Relaxed structures: TiHfCN

The amount of B in TiHfCN was varied, by putting it in place of one C atom in cells of 32 and 16 atoms. In each cell the atoms and the lattice relaxed.

B substituting for C in TiHfCN (R-3m), 12.5% B, relaxed in PBEsol:
{"group": "R3m", "cell": {"a": 6.273, "c": 30.507}, "sites": [["B", "3a", 0, 0, 0.6275], ["C", "3a", 0, 0, 0.3741], ["C", "9b", 0.0001, 0.5, 0.6262], ["C", "9b", 0.1671, 0.3341, 0.7073], ["Hf", "3a", 0, 0, 0.2504], ["Hf", "3a", 0, 0, 0.7495], ["Hf", "9b", 0.0008, 0.5004, 0.7499], ["Hf", "9b", 0.1679, 0.3358, 0.5829], ["N", "3a", 0, 0, 0.1278], ["N", "3a", 0, 0, 0.8717], ["N", "9b", 0.0017, 0.5008, 0.8718], ["N", "9b", 0.1667, 0.3333, 0.4612], ["Ti", "3a", 0, 0, 0.4999], ["Ti", "3a", 0, 0, 0.9999], ["Ti", "9b", 0.0057, 0.5029, 0.0005], ["Ti", "9b", 0.1674, 0.3348, 0.8332]]}

B substituting for C in TiHfCN (R-3m), 25% B, relaxed in PBEsol:
16
Lattice="1.5671 2.7143 0 -3.1342 0 0 0 1.8096 20.5134" pbc="T T T"
C 0 1.81 1.211
Hf -1.567 0.905 2.513
N -1.567 2.714 3.878
Ti 0 1.81 5.041
N -1.567 0.905 6.236
Hf -1.567 2.714 7.575
B 0 1.81 9.036
Ti 0 3.619 10.364
C -1.567 2.714 11.58
Hf 0 1.81 12.892
N 0 3.619 14.243
Ti -1.567 2.714 15.44
N 0 1.81 16.61
Hf 0 3.619 17.97
C -1.567 2.714 19.271
Ti 0 1.81 20.503
